Relaxed structures: InBi

Biaxial strain was applied to InBi in the (110) plane. Positive strain is tensile. The atoms and the rest of the lattice relaxed, so that the only stress is the imposed one.

InBi (F-43m), -0.8% biaxial strain in the (110) plane, relaxed in PBE (VASP):
{"group": "Imm2", "cell": {"a": 4.808, "b": 4.883, "c": 6.8}, "sites": [["Bi", "2b", 0, 0.5, 0.7515], ["In", "2a", 0, 0, 0.9985]]}

InBi (F-43m), -1.6% biaxial strain in the (110) plane, relaxed in PBE (VASP):
{"group": "Imm2", "cell": {"a": 4.769, "b": 4.918, "c": 6.745}, "sites": [["Bi", "2b", 0, 0.5, 0.753], ["In", "2a", 0, 0, 0.997]]}

InBi (F-43m), -2.4% biaxial strain in the (110) plane, relaxed in PBE (VASP):
{"group": "Imm2", "cell": {"a": 4.731, "b": 4.953, "c": 6.69}, "sites": [["Bi", "2b", 0, 0.5, 0.7546], ["In", "2a", 0, 0, 0.9954]]}

InBi (F-43m), -2.4% biaxial strain in the (110) plane, other dimensions held, relaxed in PBE (VASP):
{"group": "Imm2", "cell": {"a": 4.731, "b": 4.847, "c": 6.69}, "sites": [["Bi", "2b", 0, 0.5, 0.7526], ["In", "2a", 0, 0, 0.9974]]}
